Relaxed structures: Mn2AsPS6

Biaxial strain was applied to a sheet of Mn2AsPS6 in its plane. Positive strain is tensile. Only the atoms relaxed in the strained cells.

A sheet of Mn2AsPS6, spin-polarized, relaxed in r2SCAN (VASP):
10
Lattice="6.162 -0.0023 0 -3.079 5.3376 0 0 0 16.3031" pbc="T T F"
As 0 0 6.65
S 3.801 -0.001 6.757
S 1.181 2.045 6.757
S -1.899 3.292 6.757
Mn 3.082 1.778 8.21
Mn 0.001 3.558 8.21
P 0 0 9.037
S 1.934 -0.001 9.712
S -0.966 1.675 9.712
S 2.115 3.661 9.712

A sheet of Mn2AsPS6, +1.5% biaxial strain in its plane, spin-polarized, relaxed in r2SCAN (VASP):
10
Lattice="6.2549 -0.0023 0 -3.1254 5.418 0 0 0 16.3031" pbc="T T F"
As 0 0 6.663
S 3.875 -0.001 6.775
S 1.191 2.061 6.775
S -1.936 3.356 6.775
Mn 3.128 1.804 8.201
Mn 0.001 3.611 8.201
P 0 0 9.038
S 1.945 -0.001 9.696
S -0.972 1.685 9.696
S 2.156 3.732 9.696

A sheet of Mn2AsPS6, +1.5% biaxial strain in its plane, spin-polarized, relaxed in PBEsol (GPAW) (doubtful):
10
Lattice="5.9831 -0.0022 0 -2.9896 5.1826 0 0 0 16.3031" pbc="T T F"
As 0 0 6.538
S 3.569 -0.001 6.927
S 1.208 2.091 6.927
S -1.783 3.091 6.927
Mn 2.992 1.726 8.247
Mn 0.001 3.454 8.247
P 0 0 8.911
S 1.965 -0.001 9.597
S -0.982 1.702 9.597
S 2.011 3.479 9.597

A sheet of Mn2AsPS6, +3% biaxial strain in its plane, spin-polarized, relaxed in r2SCAN (VASP):
10
Lattice="6.3473 -0.0024 0 -3.1716 5.4981 0 0 0 16.3031" pbc="T T F"
As 0 0 6.679
S 3.949 -0.001 6.792
S 1.2 2.076 6.792
S -1.973 3.421 6.792
Mn 3.174 1.831 8.188
Mn 0.001 3.665 8.188
P 0 0 9.043
S 1.956 -0.001 9.681
S -0.977 1.694 9.681
S 2.197 3.803 9.681

A sheet of Mn2AsPS6, +3% biaxial strain in its plane, spin-polarized, relaxed in PBEsol (GPAW) (doubtful):
10
Lattice="6.0715 -0.0023 0 -3.0338 5.2592 0 0 0 16.3031" pbc="T T F"
As 0 0 6.556
S 3.631 -0.001 6.947
S 1.221 2.113 6.947
S -1.814 3.145 6.947
Mn 3.036 1.752 8.238
Mn 0.001 3.505 8.238
P 0 0 8.914
S 1.982 -0.001 9.576
S -0.99 1.717 9.576
S 2.046 3.541 9.576

A sheet of Mn2AsPS6, +6% biaxial strain in its plane, spin-polarized, relaxed in r2SCAN (VASP):
10
Lattice="6.5322 -0.0024 0 -3.264 5.6583 0 0 0 16.3031" pbc="T T F"
As 0 0 6.711
S 4.097 -0.002 6.823
S 1.218 2.109 6.823
S -2.047 3.549 6.823
Mn 3.267 1.884 8.155
Mn 0.001 3.771 8.155
P 0 0 9.057
S 1.974 -0.001 9.656
S -0.986 1.71 9.656
S 2.281 3.947 9.656

A sheet of Mn2AsPS6, +6% biaxial strain in its plane, spin-polarized, relaxed in PBEsol (GPAW) (doubtful: the run may have ended in a false, metastable or unconverged electronic or spin state):
10
Lattice="6.2483 -0.0023 0 -3.1221 5.4124 0 0 0 16.3031" pbc="T T F"
As 0 0 6.579
S 3.83 -0.001 6.863
S 1.21 2.094 6.863
S -1.914 3.318 6.863
Mn 3.125 1.803 8.224
Mn 0.001 3.607 8.224
P 0 0 8.955
S 1.962 -0.001 9.649
S -0.98 1.7 9.649
S 2.145 3.711 9.649
